Relaxed structures: CuVO3

In CuVO3, one V atom in 8 was replaced by Sr or Y. All runs used one cell of 40 atoms, in which the atoms and the lattice relaxed.

CuVO3 (R-3), relaxed in r2SCAN+D3(BJ):
{"group": "R-3", "cell": {"a": 4.913, "c": 13.973}, "sites": [["Cu", "6c", 0, 0, 0.1418], ["O", "18f", 0.0083, 0.3698, 0.9234], ["V", "6c", 0, 0, 0.355]]}

Sr substituting for V in CuVO3 (R-3), 1 in 8, spin-polarized, relaxed in r2SCAN:
{"group": "R3", "cell": {"a": 10.13, "c": 13.863}, "sites": [["Cu", "3a", 0, 0, 0.1359], ["Cu", "3a", 0, 0, 0.8433], ["Cu", "9b", 0.0202, 0.4997, 0.8609], ["Cu", "9b", 0.1665, 0.8216, 0.4764], ["O", "9b", 0.0015, 0.3141, 0.0799], ["O", "9b", 0.0046, 0.8153, 0.0777], ["O", "9b", 0.0068, 0.6711, 0.5912], ["O", "9b", 0.0175, 0.8453, 0.7434], ["O", "9b", 0.0251, 0.1759, 0.9259], ["O", "9b", 0.0415, 0.2413, 0.5821], ["O", "9b", 0.1642, 0.1469, 0.4185], ["O", "9b", 0.1651, 0.0269, 0.2626], ["Sr", "3a", 0, 0, 0.5962], ["V", "3a", 0, 0, 0.3595], ["V", "9b", 0.004, 0.4963, 0.3571], ["V", "9b", 0.0059, 0.5143, 0.6458]]}

Sr substituting for V in CuVO3 (R-3), 1 in 8, spin-polarized, relaxed in PBEsol:
{"group": "R3", "cell": {"a": 10.078, "c": 13.783}, "sites": [["Cu", "3a", 0, 0, 0.137], ["Cu", "3a", 0, 0, 0.8426], ["Cu", "9b", 0.0203, 0.501, 0.8607], ["Cu", "9b", 0.1668, 0.8223, 0.4747], ["O", "9b", 0.0035, 0.3156, 0.0799], ["O", "9b", 0.0051, 0.8171, 0.0787], ["O", "9b", 0.0063, 0.6711, 0.5917], ["O", "9b", 0.0184, 0.8456, 0.7438], ["O", "9b", 0.023, 0.1742, 0.9264], ["O", "9b", 0.0398, 0.2404, 0.5815], ["O", "9b", 0.1643, 0.0254, 0.2624], ["O", "9b", 0.1653, 0.1485, 0.4186], ["Sr", "3a", 0, 0, 0.5975], ["V", "3a", 0, 0, 0.3593], ["V", "9b", 0.0029, 0.4949, 0.3561], ["V", "9b", 0.0059, 0.5137, 0.6467]]}

Sr substituting for V in CuVO3 (R-3), 1 in 8, spin-polarized, relaxed in r2SCAN+D3(BJ):
{"group": "R3", "cell": {"a": 10.091, "c": 13.778}, "sites": [["Cu", "3a", 0, 0, 0.1373], ["Cu", "3a", 0, 0, 0.8429], ["Cu", "9b", 0.0197, 0.5008, 0.8608], ["Cu", "9b", 0.1676, 0.8228, 0.4758], ["O", "9b", 0.0025, 0.3149, 0.0798], ["O", "9b", 0.005, 0.8158, 0.0787], ["O", "9b", 0.0084, 0.672, 0.5913], ["O", "9b", 0.0173, 0.8455, 0.7434], ["O", "9b", 0.0232, 0.1745, 0.9263], ["O", "9b", 0.0397, 0.2405, 0.582], ["O", "9b", 0.1647, 0.1474, 0.4186], ["O", "9b", 0.165, 0.0269, 0.262], ["Sr", "3a", 0, 0, 0.5958], ["V", "3a", 0, 0, 0.3591], ["V", "9b", 0.0037, 0.4962, 0.3568], ["V", "9b", 0.0063, 0.5138, 0.6462]]}

Y substituting for V in CuVO3 (R-3), 1 in 8, spin-polarized, relaxed in r2SCAN:
{"group": "R3", "cell": {"a": 10.063, "c": 13.905}, "sites": [["Cu", "3a", 0, 0, 0.1383], ["Cu", "3a", 0, 0, 0.853], ["Cu", "9b", 0.0116, 0.5002, 0.8599], ["Cu", "9b", 0.1648, 0.823, 0.4753], ["O", "9b", 0.0008, 0.6776, 0.9235], ["O", "9b", 0.0055, 0.8177, 0.0774], ["O", "9b", 0.0116, 0.1758, 0.9285], ["O", "9b", 0.0165, 0.8445, 0.7421], ["O", "9b", 0.0169, 0.3501, 0.7454], ["O", "9b", 0.0395, 0.2209, 0.5809], ["O", "9b", 0.1636, 0.0199, 0.2604], ["O", "9b", 0.1683, 0.1468, 0.4146], ["V", "3a", 0, 0, 0.3576], ["V", "9b", 0.0019, 0.5065, 0.6458], ["V", "9b", 0.1633, 0.3359, 0.6888], ["Y", "3a", 0, 0, 0.6227]]}

Y substituting for V in CuVO3 (R-3), 1 in 8, spin-polarized, relaxed in PBEsol:
{"group": "R3", "cell": {"a": 10.014, "c": 13.83}, "sites": [["Cu", "3a", 0, 0, 0.1394], ["Cu", "3a", 0, 0, 0.852], ["Cu", "9b", 0.0114, 0.5014, 0.8601], ["Cu", "9b", 0.1648, 0.8231, 0.4744], ["O", "9b", 0.0019, 0.3177, 0.0788], ["O", "9b", 0.0058, 0.8191, 0.0781], ["O", "9b", 0.0099, 0.667, 0.5906], ["O", "9b", 0.0109, 0.1748, 0.9281], ["O", "9b", 0.0173, 0.8452, 0.7425], ["O", "9b", 0.0375, 0.2204, 0.5807], ["O", "9b", 0.1629, 0.0192, 0.2601], ["O", "9b", 0.1686, 0.1485, 0.4146], ["V", "3a", 0, 0, 0.3573], ["V", "9b", 0.002, 0.5063, 0.6465], ["V", "9b", 0.163, 0.3364, 0.6882], ["Y", "3a", 0, 0, 0.623]]}

Y substituting for V in CuVO3 (R-3), 1 in 8, spin-polarized, relaxed in r2SCAN+D3(BJ):
{"group": "R3", "cell": {"a": 10.031, "c": 13.81}, "sites": [["Cu", "3a", 0, 0, 0.1391], ["Cu", "3a", 0, 0, 0.8514], ["Cu", "9b", 0.0114, 0.5013, 0.8603], ["Cu", "9b", 0.1659, 0.8237, 0.4749], ["O", "9b", 0.0006, 0.3167, 0.0787], ["O", "9b", 0.0059, 0.818, 0.0783], ["O", "9b", 0.0109, 0.1747, 0.9282], ["O", "9b", 0.0113, 0.6669, 0.5903], ["O", "9b", 0.0161, 0.8451, 0.7419], ["O", "9b", 0.0382, 0.221, 0.5807], ["O", "9b", 0.1635, 0.0201, 0.2602], ["O", "9b", 0.1683, 0.1472, 0.4153], ["V", "3a", 0, 0, 0.3576], ["V", "9b", 0.0024, 0.5062, 0.6463], ["V", "9b", 0.1638, 0.336, 0.6886], ["Y", "3a", 0, 0, 0.6208]]}
